Relaxed structures: NaAgGa2Te4

Biaxial strain was applied to NaAgGa2Te4 in the (001) plane. Positive strain is tensile. The atoms and the rest of the lattice relaxed, so that the only stress is the imposed one.

NaAgGa2Te4 (I-4), relaxed in WC (GPAW):
{"group": "I-4", "cell": {"a": 6.576, "c": 11.735}, "sites": [["Ag", "2a", 0, 0, 0], ["Ga", "2b", 0, 0, 0.5], ["Ga", "2d", 0, 0.5, 0.75], ["Na", "2c", 0, 0.5, 0.25], ["Te", "8g", 0.2184, 0.7366, 0.6186]]}

NaAgGa2Te4 (I-4), relaxed in HSEsol (our DFT code):
{"group": "I-4", "cell": {"a": 6.573, "c": 11.64}, "sites": [["Ag", "2a", 0, 0, 0], ["Ga", "2b", 0, 0, 0.5], ["Ga", "2d", 0, 0.5, 0.75], ["Na", "2c", 0, 0.5, 0.25], ["Te", "8g", 0.2148, 0.7387, 0.6195]]}

NaAgGa2Te4 (I-4), -0.75% biaxial strain in the (001) plane, relaxed in HSE06 (our DFT code):
{"group": "I-4", "cell": {"a": 6.608, "c": 11.906}, "sites": [["Ag", "2a", 0, 0, 0], ["Ga", "2b", 0, 0, 0.5], ["Ga", "2d", 0, 0.5, 0.75], ["Na", "2c", 0, 0.5, 0.25], ["Te", "8g", 0.2138, 0.7399, 0.6201]]}

NaAgGa2Te4 (I-4), -0.75% biaxial strain in the (001) plane, relaxed in PBEsol (our DFT code):
{"group": "I-4", "cell": {"a": 6.519, "c": 11.888}, "sites": [["Ag", "2a", 0, 0, 0], ["Ga", "2b", 0, 0, 0.5], ["Ga", "2d", 0, 0.5, 0.75], ["Na", "2c", 0, 0.5, 0.25], ["Te", "8g", 0.2189, 0.7372, 0.6189]]}

NaAgGa2Te4 (I-4), -0.75% biaxial strain in the (001) plane, relaxed in r2SCAN (our DFT code):
{"group": "I-4", "cell": {"a": 6.608, "c": 11.842}, "sites": [["Ag", "2a", 0, 0, 0], ["Ga", "2b", 0, 0, 0.5], ["Ga", "2d", 0, 0.5, 0.75], ["Na", "2c", 0, 0.5, 0.25], ["Te", "8g", 0.2151, 0.7395, 0.62]]}

NaAgGa2Te4 (I-4), -0.75% biaxial strain in the (001) plane, relaxed in WC (GPAW):
{"group": "I-4", "cell": {"a": 6.527, "c": 11.878}, "sites": [["Ag", "2a", 0, 0, 0], ["Ga", "2b", 0, 0, 0.5], ["Ga", "2d", 0, 0.5, 0.75], ["Na", "2c", 0, 0.5, 0.25], ["Te", "8g", 0.2191, 0.7368, 0.6187]]}

NaAgGa2Te4 (I-4), -1.5% biaxial strain in the (001) plane, relaxed in HSE06 (our DFT code):
{"group": "I-4", "cell": {"a": 6.558, "c": 12.036}, "sites": [["Ag", "2a", 0, 0, 0], ["Ga", "2b", 0, 0, 0.5], ["Ga", "2d", 0, 0.5, 0.75], ["Na", "2c", 0, 0.5, 0.25], ["Te", "8g", 0.2147, 0.74, 0.6202]]}

NaAgGa2Te4 (I-4), -1.5% biaxial strain in the (001) plane, relaxed in PBEsol (our DFT code):
{"group": "I-4", "cell": {"a": 6.47, "c": 12.027}, "sites": [["Ag", "2a", 0, 0, 0], ["Ga", "2b", 0, 0, 0.5], ["Ga", "2d", 0, 0.5, 0.75], ["Na", "2c", 0, 0.5, 0.25], ["Te", "8g", 0.2197, 0.7375, 0.619]]}

NaAgGa2Te4 (I-4), -1.5% biaxial strain in the (001) plane, relaxed in r2SCAN (our DFT code):
{"group": "I-4", "cell": {"a": 6.558, "c": 11.98}, "sites": [["Ag", "2a", 0, 0, 0], ["Ga", "2b", 0, 0, 0.5], ["Ga", "2d", 0, 0.5, 0.75], ["Na", "2c", 0, 0.5, 0.25], ["Te", "8g", 0.2159, 0.7397, 0.6201]]}

NaAgGa2Te4 (I-4), -1.5% biaxial strain in the (001) plane, relaxed in WC (GPAW):
{"group": "I-4", "cell": {"a": 6.477, "c": 12.019}, "sites": [["Ag", "2a", 0, 0, 0], ["Ga", "2b", 0, 0, 0.5], ["Ga", "2d", 0, 0.5, 0.75], ["Na", "2c", 0, 0.5, 0.25], ["Te", "8g", 0.2198, 0.7371, 0.6188]]}

NaAgGa2Te4 (I-4), -2.25% biaxial strain in the (001) plane, relaxed in HSE06 (our DFT code):
{"group": "I-4", "cell": {"a": 6.508, "c": 12.164}, "sites": [["Ag", "2a", 0, 0, 0], ["Ga", "2b", 0, 0, 0.5], ["Ga", "2d", 0, 0.5, 0.75], ["Na", "2c", 0, 0.5, 0.25], ["Te", "8g", 0.2155, 0.7402, 0.6202]]}

NaAgGa2Te4 (I-4), -2.25% biaxial strain in the (001) plane, relaxed in PBEsol (our DFT code):
{"group": "I-4", "cell": {"a": 6.421, "c": 12.163}, "sites": [["Ag", "2a", 0, 0, 0], ["Ga", "2b", 0, 0, 0.5], ["Ga", "2d", 0, 0.5, 0.75], ["Na", "2c", 0, 0.5, 0.25], ["Te", "8g", 0.2204, 0.7377, 0.6191]]}

NaAgGa2Te4 (I-4), -2.25% biaxial strain in the (001) plane, relaxed in r2SCAN (our DFT code):
{"group": "I-4", "cell": {"a": 6.508, "c": 12.115}, "sites": [["Ag", "2a", 0, 0, 0], ["Ga", "2b", 0, 0, 0.5], ["Ga", "2d", 0, 0.5, 0.75], ["Na", "2c", 0, 0.5, 0.25], ["Te", "8g", 0.2167, 0.7398, 0.6202]]}

NaAgGa2Te4 (I-4), -2.25% biaxial strain in the (001) plane, relaxed in WC (GPAW):
{"group": "I-4", "cell": {"a": 6.428, "c": 12.157}, "sites": [["Ag", "2a", 0, 0, 0], ["Ga", "2b", 0, 0, 0.5], ["Ga", "2d", 0, 0.5, 0.75], ["Na", "2c", 0, 0.5, 0.25], ["Te", "8g", 0.2205, 0.7373, 0.6189]]}

NaAgGa2Te4 (I-4), -2.25% biaxial strain in the (001) plane, relaxed in HSEsol (our DFT code):
{"group": "I-4", "cell": {"a": 6.426, "c": 12.041}, "sites": [["Ag", "2a", 0, 0, 0], ["Ga", "2b", 0, 0, 0.5], ["Ga", "2d", 0, 0.5, 0.75], ["Na", "2c", 0, 0.5, 0.25], ["Te", "8g", 0.2171, 0.7391, 0.6198]]}

NaAgGa2Te4 (I-4), -2.25% biaxial strain in the (001) plane, other dimensions held, relaxed in HSE06 (our DFT code):
{"group": "I-4", "cell": {"a": 6.508, "c": 11.774}, "sites": [["Ag", "2a", 0, 0, 0], ["Ga", "2b", 0, 0, 0.5], ["Ga", "2d", 0, 0.5, 0.75], ["Na", "2c", 0, 0.5, 0.25], ["Te", "8g", 0.2168, 0.7407, 0.6206]]}

NaAgGa2Te4 (I-4), -2.25% biaxial strain in the (001) plane, other dimensions held, relaxed in PBEsol (our DFT code):
{"group": "I-4", "cell": {"a": 6.421, "c": 11.747}, "sites": [["Ag", "2a", 0, 0, 0], ["Ga", "2b", 0, 0, 0.5], ["Ga", "2d", 0, 0.5, 0.75], ["Na", "2c", 0, 0.5, 0.25], ["Te", "8g", 0.2214, 0.7386, 0.6197]]}

NaAgGa2Te4 (I-4), -2.25% biaxial strain in the (001) plane, other dimensions held, relaxed in r2SCAN (our DFT code):
{"group": "I-4", "cell": {"a": 6.508, "c": 11.703}, "sites": [["Ag", "2a", 0, 0, 0], ["Ga", "2b", 0, 0, 0.5], ["Ga", "2d", 0, 0.5, 0.75], ["Na", "2c", 0, 0.5, 0.25], ["Te", "8g", 0.2178, 0.7405, 0.6206]]}

NaAgGa2Te4 (I-4), -2.25% biaxial strain in the (001) plane, other dimensions held, relaxed in WC (GPAW):
{"group": "I-4", "cell": {"a": 6.428, "c": 11.735}, "sites": [["Ag", "2a", 0, 0, 0], ["Ga", "2b", 0, 0, 0.5], ["Ga", "2d", 0, 0.5, 0.75], ["Na", "2c", 0, 0.5, 0.25], ["Te", "8g", 0.2217, 0.7383, 0.6195]]}
